Relaxed structures: Cu2InAuSn2

In Cu2InAuSn2, every Cu atom was replaced by Ni or Ag. Each began in the structure of Cu2InAuSn2, and the atoms and the lattice relaxed within its symmetry.

Cu2InAuSn2 (P-4m2), relaxed in PBEsol (our DFT code):
{"group": "P-4m2", "cell": {"a": 4.361, "c": 6.215}, "sites": [["Au", "1a", 0, 0, 0], ["Cu", "2g", 0, 0.5, 0.2473], ["In", "1d", 0, 0, 0.5], ["Sn", "1b", 0.5, 0.5, 0], ["Sn", "1c", 0.5, 0.5, 0.5]]}

Cu2InAuSn2 (P-4m2), relaxed in BLYP (VASP):
{"group": "P-4m2", "cell": {"a": 4.56, "c": 6.61}, "sites": [["Au", "1a", 0, 0, 0], ["Cu", "2g", 0, 0.5, 0.2459], ["In", "1d", 0, 0, 0.5], ["Sn", "1b", 0.5, 0.5, 0], ["Sn", "1c", 0.5, 0.5, 0.5]]}

Cu2InAuSn2 (P-4m2), relaxed in BEEF-vdW (VASP):
{"group": "P-4m2", "cell": {"a": 4.493, "c": 6.446}, "sites": [["Au", "1a", 0, 0, 0], ["Cu", "2g", 0, 0.5, 0.2467], ["In", "1d", 0, 0, 0.5], ["Sn", "1b", 0.5, 0.5, 0], ["Sn", "1c", 0.5, 0.5, 0.5]]}

Cu2InAuSn2 (P-4m2), relaxed in r2SCAN+rVV10 (our DFT code):
{"group": "P-4m2", "cell": {"a": 4.369, "c": 6.208}, "sites": [["Au", "1a", 0, 0, 0], ["Cu", "2g", 0, 0.5, 0.2476], ["In", "1d", 0, 0, 0.5], ["Sn", "1b", 0.5, 0.5, 0], ["Sn", "1c", 0.5, 0.5, 0.5]]}

Cu2InAuSn2 (P-4m2), relaxed in HISS (our DFT code):
{"group": "P-4m2", "cell": {"a": 4.378, "c": 6.288}, "sites": [["Au", "1a", 0, 0, 0], ["Cu", "2g", 0, 0.5, 0.2488], ["In", "1d", 0, 0, 0.5], ["Sn", "1b", 0.5, 0.5, 0], ["Sn", "1c", 0.5, 0.5, 0.5]]}

Ni2InAuSn2 (P-4m2), relaxed in PBEsol (our DFT code):
{"group": "P-4m2", "cell": {"a": 4.275, "c": 6.069}, "sites": [["Au", "1a", 0, 0, 0], ["In", "1d", 0, 0, 0.5], ["Ni", "2g", 0, 0.5, 0.2527], ["Sn", "1b", 0.5, 0.5, 0], ["Sn", "1c", 0.5, 0.5, 0.5]]}

Ni2InAuSn2 (P-4m2), relaxed in BLYP (VASP):
{"group": "P-4m2", "cell": {"a": 4.462, "c": 6.333}, "sites": [["Au", "1a", 0, 0, 0], ["In", "1d", 0, 0, 0.5], ["Ni", "2g", 0, 0.5, 0.2552], ["Sn", "1b", 0.5, 0.5, 0], ["Sn", "1c", 0.5, 0.5, 0.5]]}

Ni2InAuSn2 (P-4m2), relaxed in BEEF-vdW (VASP):
{"group": "P-4m2", "cell": {"a": 4.393, "c": 6.223}, "sites": [["Au", "1a", 0, 0, 0], ["In", "1d", 0, 0, 0.5], ["Ni", "2g", 0, 0.5, 0.2542], ["Sn", "1b", 0.5, 0.5, 0], ["Sn", "1c", 0.5, 0.5, 0.5]]}

Ni2InAuSn2 (P-4m2), relaxed in r2SCAN+rVV10 (our DFT code):
{"group": "P-4m2", "cell": {"a": 4.282, "c": 6.068}, "sites": [["Au", "1a", 0, 0, 0], ["In", "1d", 0, 0, 0.5], ["Ni", "2g", 0, 0.5, 0.2528], ["Sn", "1b", 0.5, 0.5, 0], ["Sn", "1c", 0.5, 0.5, 0.5]]}

Ni2InAuSn2 (P-4m2), relaxed in HSE06 (our DFT code):
{"group": "P-4m2", "cell": {"a": 4.305, "c": 6.074}, "sites": [["Au", "1a", 0, 0, 0], ["In", "1d", 0, 0, 0.5], ["Ni", "2g", 0, 0.5, 0.2553], ["Sn", "1b", 0.5, 0.5, 0], ["Sn", "1c", 0.5, 0.5, 0.5]]}

Ni2InAuSn2 (P-4m2), relaxed in HISS (our DFT code):
{"group": "P-4m2", "cell": {"a": 4.284, "c": 6.044}, "sites": [["Au", "1a", 0, 0, 0], ["In", "1d", 0, 0, 0.5], ["Ni", "2g", 0, 0.5, 0.2567], ["Sn", "1b", 0.5, 0.5, 0], ["Sn", "1c", 0.5, 0.5, 0.5]]}

Ag2InAuSn2 (P-4m2), unstable to distortion according to a learned potential, relaxed in PBEsol (our DFT code):
{"group": "P-4m2", "cell": {"a": 4.522, "c": 6.688}, "sites": [["Ag", "2g", 0, 0.5, 0.248], ["Au", "1a", 0, 0, 0], ["In", "1d", 0, 0, 0.5], ["Sn", "1b", 0.5, 0.5, 0], ["Sn", "1c", 0.5, 0.5, 0.5]]}

Ag2InAuSn2 (P-4m2), unstable to distortion according to a learned potential, relaxed in BLYP (VASP):
{"group": "P-4m2", "cell": {"a": 4.752, "c": 7.084}, "sites": [["Ag", "2g", 0, 0.5, 0.2464], ["Au", "1a", 0, 0, 0], ["In", "1d", 0, 0, 0.5], ["Sn", "1b", 0.5, 0.5, 0], ["Sn", "1c", 0.5, 0.5, 0.5]]}

Ag2InAuSn2 (P-4m2), unstable to distortion according to a learned potential, relaxed in BEEF-vdW (VASP):
{"group": "P-4m2", "cell": {"a": 4.685, "c": 6.956}, "sites": [["Ag", "2g", 0, 0.5, 0.2468], ["Au", "1a", 0, 0, 0], ["In", "1d", 0, 0, 0.5], ["Sn", "1b", 0.5, 0.5, 0], ["Sn", "1c", 0.5, 0.5, 0.5]]}

Ag2InAuSn2 (P-4m2), unstable to distortion according to a learned potential, relaxed in r2SCAN+rVV10 (our DFT code):
{"group": "P-4m2", "cell": {"a": 4.52, "c": 6.743}, "sites": [["Ag", "2g", 0, 0.5, 0.2479], ["Au", "1a", 0, 0, 0], ["In", "1d", 0, 0, 0.5], ["Sn", "1b", 0.5, 0.5, 0], ["Sn", "1c", 0.5, 0.5, 0.5]]}

Ag2InAuSn2 (P-4m2), unstable to distortion according to a learned potential, relaxed in HSE06 (our DFT code):
{"group": "P-4m2", "cell": {"a": 4.594, "c": 6.723}, "sites": [["Ag", "2g", 0, 0.5, 0.2475], ["Au", "1a", 0, 0, 0], ["In", "1d", 0, 0, 0.5], ["Sn", "1b", 0.5, 0.5, 0], ["Sn", "1c", 0.5, 0.5, 0.5]]}

Ag2InAuSn2 (P-4m2), unstable to distortion according to a learned potential, relaxed in HISS (our DFT code):
{"group": "P-4m2", "cell": {"a": 4.578, "c": 6.708}, "sites": [["Ag", "2g", 0, 0.5, 0.2479], ["Au", "1a", 0, 0, 0], ["In", "1d", 0, 0, 0.5], ["Sn", "1b", 0.5, 0.5, 0], ["Sn", "1c", 0.5, 0.5, 0.5]]}

Ni2InAuSn2 (P-4m2), held on the lattice of Cu2InAuSn2, relaxed in r2SCAN (our DFT code):
{"group": "P-4m2", "cell": {"a": 4.393, "c": 6.241}, "sites": [["Au", "1a", 0, 0, 0], ["In", "1d", 0, 0, 0.5], ["Ni", "2g", 0, 0.5, 0.2531], ["Sn", "1b", 0.5, 0.5, 0], ["Sn", "1c", 0.5, 0.5, 0.5]]}

Ni2InAuSn2 (P-4m2), held on the lattice of Cu2InAuSn2, relaxed in PBEsol (our DFT code):
{"group": "P-4m2", "cell": {"a": 4.361, "c": 6.215}, "sites": [["Au", "1a", 0, 0, 0], ["In", "1d", 0, 0, 0.5], ["Ni", "2g", 0, 0.5, 0.2526], ["Sn", "1b", 0.5, 0.5, 0], ["Sn", "1c", 0.5, 0.5, 0.5]]}

Ni2InAuSn2 (P-4m2), held on the lattice of Cu2InAuSn2, relaxed in BLYP (VASP):
{"group": "P-4m2", "cell": {"a": 4.56, "c": 6.611}, "sites": [["Au", "1a", 0, 0, 0], ["In", "1d", 0, 0, 0.5], ["Ni", "2g", 0, 0.5, 0.2561], ["Sn", "1b", 0.5, 0.5, 0], ["Sn", "1c", 0.5, 0.5, 0.5]]}

Ni2InAuSn2 (P-4m2), held on the lattice of Cu2InAuSn2, relaxed in BEEF-vdW (VASP):
{"group": "P-4m2", "cell": {"a": 4.493, "c": 6.445}, "sites": [["Au", "1a", 0, 0, 0], ["In", "1d", 0, 0, 0.5], ["Ni", "2g", 0, 0.5, 0.2549], ["Sn", "1b", 0.5, 0.5, 0], ["Sn", "1c", 0.5, 0.5, 0.5]]}

Ni2InAuSn2 (P-4m2), held on the lattice of Cu2InAuSn2, relaxed in r2SCAN+rVV10 (our DFT code):
{"group": "P-4m2", "cell": {"a": 4.369, "c": 6.208}, "sites": [["Au", "1a", 0, 0, 0], ["In", "1d", 0, 0, 0.5], ["Ni", "2g", 0, 0.5, 0.2528], ["Sn", "1b", 0.5, 0.5, 0], ["Sn", "1c", 0.5, 0.5, 0.5]]}

Ni2InAuSn2 (P-4m2), held on the lattice of Cu2InAuSn2, relaxed in HSE06 (our DFT code):
{"group": "P-4m2", "cell": {"a": 4.402, "c": 6.303}, "sites": [["Au", "1a", 0, 0, 0], ["In", "1d", 0, 0, 0.5], ["Ni", "2g", 0, 0.5, 0.2564], ["Sn", "1b", 0.5, 0.5, 0], ["Sn", "1c", 0.5, 0.5, 0.5]]}

Ni2InAuSn2 (P-4m2), held on the lattice of Cu2InAuSn2, relaxed in HISS (our DFT code):
{"group": "P-4m2", "cell": {"a": 4.376, "c": 6.29}, "sites": [["Au", "1a", 0, 0, 0], ["In", "1d", 0, 0, 0.5], ["Ni", "2g", 0, 0.5, 0.2582], ["Sn", "1b", 0.5, 0.5, 0], ["Sn", "1c", 0.5, 0.5, 0.5]]}
